Tetragonal Ir2Rh3Al5 from first principles

The starting structure is that of RhAl (Pm-3m), with 2/5 of the Rh replaced by Ir in one ordered arrangement.

Method
r2SCAN: meta-GGA DFT (our DFT code), gave the structure
PBEsol: plane-wave DFT (our DFT code), relaxed for itself

Computing times, on virtual CPUs of a shared Intel Xeon server
Method | k-points | One run
r2SCAN (our DFT code) | 11×11×2 | 58 s on 1 CPU
PBEsol (our DFT code) | 11×11×2 | 37 s on 1 CPU
rSCAN (GPAW) | 11×11×2 | not given
HSE06 (our DFT code) | 10×10×2 | 1.8 min on 4 CPUs
PBEsol+DMFT (w2dynamics) | 12×12×2 | not given
One run is the wall time to compute the 10-atom cell from scratch, at fixed geometry with those k-points, plus any analysis of its bands, orbitals and charges, which differs between methods. DMFT's k-points and times are for primitive cells, which can have fewer atoms, and one run covers its bands and all the iterations of its loop.

The resistivity is only the part that phonons cause in a perfect, ordered crystal, by the Boltzmann equation with harmonic phonons and no thermal expansion. In tests, half of 74 compounds measured 1.1 to 2 times r2SCAN's value, or 1.2 to 2.1 times PBEsol's, in part from their defects. A quarter measured more, carbides often several times as much, and a few about a third less than was computed. Spin-orbit coupling is left out, and can matter with Ir: in tests with Ta, W, Re, Ir and Pt, leaving it out put the resistivity 4 to 36% low. The mean over directions is the inverse of the mean conductivity, and is near a polycrystal's value.

Structure
The crystal is tetragonal (P4/mmm). Its primitive cell in JSON:
{"lattice_angstrom": [[2.9839, 0.0, 0.0], [0.0, 2.9839, 0.0], [0.0, 0.0, 14.9184]], "species": ["Al", "Al", "Al", "Al", "Al", "Rh", "Rh", "Rh", "Ir", "Ir"], "fractional": [[0.0, 0.0, 0.901], [0.0, 0.0, 0.099], [0.0, 0.0, 0.3015], [0.0, 0.0, 0.5], [0.0, 0.0, 0.6985], [0.5, 0.5, 0.0], [0.5, 0.5, 0.4005], [0.5, 0.5, 0.5995], [0.5, 0.5, 0.2002], [0.5, 0.5, 0.7998]]}

Properties
Property | r2SCAN | PBEsol
Formation energy (eV/atom) | −1.119 | −1.029
Volume per atom (Å³) | 13.28 | 13.22
Resistivity from phonons at 300 K (mean over directions), in μΩ cm | 5.54 | 5.64
Bulk modulus (GPa) | n/a | 226

It has no band gap in r2SCAN. It has none in HSE06 either. Dynamical mean-field theory (PBEsol+DMFT in w2dynamics; U = 4.5 eV and J = 0.67 eV on Rh d) describes the paramagnet at 600 K. Such results depend on U and J. The paramagnet is a Fermi liquid. It has a mass enhancement of 1.1 and no large unscreened d moment.

Stability
At 0 K, r2SCAN finds no imaginary vibration in a supercell of 320 atoms.